Relaxed structures: In2GaSb3

The Ga and In atoms of In2GaSb3 were arranged in different patterns on the sites that they share. All patterns used one cell of 12 atoms with 6 of these sites, and the atoms and the lattice relaxed.

In2GaSb3 (C2/m), Immm order, relaxed in r2SCAN (doubtful: the k-mesh, or the interpolation on it, may be too coarse):
{"group": "C2/m", "cell": {"a": 7.234, "b": 12.693, "c": 4.219, "beta": 124.2}, "sites": [["Ga", "2b", 0, 0.5, 0], ["In", "4g", 0, 0.1706, 0], ["Sb", "2c", 0, 0, 0.5], ["Sb", "4h", 0, 0.3444, 0.5]]}

In2GaSb3 (C2/m), Immm order, relaxed in PBEsol (doubtful: the k-mesh, or the interpolation on it, may be too coarse):
{"group": "C2/m", "cell": {"a": 7.159, "b": 12.548, "c": 4.197, "beta": 124.09}, "sites": [["Ga", "2b", 0, 0.5, 0], ["In", "4g", 0, 0.1716, 0], ["Sb", "2c", 0, 0, 0.5], ["Sb", "4h", 0, 0.3454, 0.5]]}

In2GaSb3 (C2/c), unstable to distortion according to a learned potential, relaxed in PBEsol (doubtful: the k-mesh, or the interpolation on it, may be too coarse):
{"group": "C2/c", "cell": {"a": 7.205, "b": 12.493, "c": 7.333, "beta": 108.99}, "sites": [["Ga", "4e", 0, 0.0903, 0.25], ["In", "4e", 0, 0.2589, 0.75], ["In", "4e", 0, 0.4194, 0.25], ["Sb", "4d", 0.25, 0.25, 0.5], ["Sb", "8f", 0.227, 0.0775, 0.9961]]}

In2GaSb3 (C2/m), C2/m order, unstable to distortion according to a learned potential, relaxed in PBEsol (doubtful: the k-mesh, or the interpolation on it, may be too coarse):
{"group": "C2/m", "cell": {"a": 7.154, "b": 12.415, "c": 7.415, "beta": 108.76}, "sites": [["Ga", "4h", 0, 0.3305, 0.5], ["In", "2b", 0, 0.5, 0], ["In", "2c", 0, 0, 0.5], ["In", "4g", 0, 0.1599, 0], ["Sb", "4i", 0.2292, 0.5, 0.7314], ["Sb", "8j", 0.2469, 0.327, 0.2633]]}
